Sc2In3N5 (R3m)

The starting structure is that of InN (F-43m), with 2/5 of the In replaced by Sc in one ordered arrangement.

Method
The geometry is from HSE06 (our DFT code, 420 eV cutoff) under symmetry constraints. Single-point runs followed with r2SCAN+D3(BJ)-ATM+SOC (our DFT code). Values from r2SCAN (our DFT code) follow a separate relaxation.

Computing times, on virtual CPUs of a shared AMD EPYC server
Method | k-points | One run
HSE06 (our DFT code) | 8×8×8 | 1.8 min on 8 CPUs
HSE06 (VASP) | 4×4×4 | not given
r2SCAN (our DFT code) | 8×8×8 | 1.9 min on 1 CPU
r2SCAN+D3(BJ)-ATM+SOC (our DFT code) | 8×8×8 | 2.2 min on 2 CPUs
HISS (our DFT code) | 4×4×4 | 71 s on 2 CPUs
One run is the wall time to compute the 10-atom cell from scratch, at fixed geometry with those k-points, plus any analysis of its bands, orbitals and charges, which differs between methods. Semilocal runs correct the energies, forces and stresses of HSE06 (VASP) and HISS (our DFT code) for a coarse k-mesh, and a single run's time leaves them out.

Structure
The crystal is trigonal (R3m). Its primitive cell in fractional coordinates:
a, b, c = 3.499, 3.499, 14.296 Å; α, β, γ = 82.97°, 90°, 120°
N 0.948 0.8961 0.1559
N 0.551 0.102 0.347
N 0.1487 0.2974 0.5539
N 0.7517 0.5033 0.745
N 0.35 0.7001 0.9499
Sc 0.6001 0.2002 0.1997
Sc 0.8008 0.6015 0.5977
In 0.9992 0.9984 0.0025
In 0.1998 0.3996 0.4006
In 0.4007 0.8015 0.7978

Sc has 4 N at 2.08 to 2.11 Å; In has 4 N at 2.15 to 2.17 Å.

Properties
Property | HSE06 | r2SCAN | r2SCAN+D3(BJ)-ATM+SOC
Band gap (eV) | 1.78 | 1.14 | 1.16
Formation energy (eV/atom) | −0.652 | −0.792 | n/a
Volume per atom (Å³) | 15.01 | 15.11 | n/a
Harmonic-mean electron mass (m_e) | n/a | 0.183 | 0.185
Harmonic-mean hole mass (m_e) | n/a | 0.53 | 0.53

In HSE06 the gap is direct; the valence edge is mainly N p; the conduction edge is mainly N s and In s. The hybrid HISS in our DFT code disagrees on the band gap, giving 2.41 eV.

Stability
At 0 K, PBEsol in our DFT code finds no imaginary vibration at the zone centre.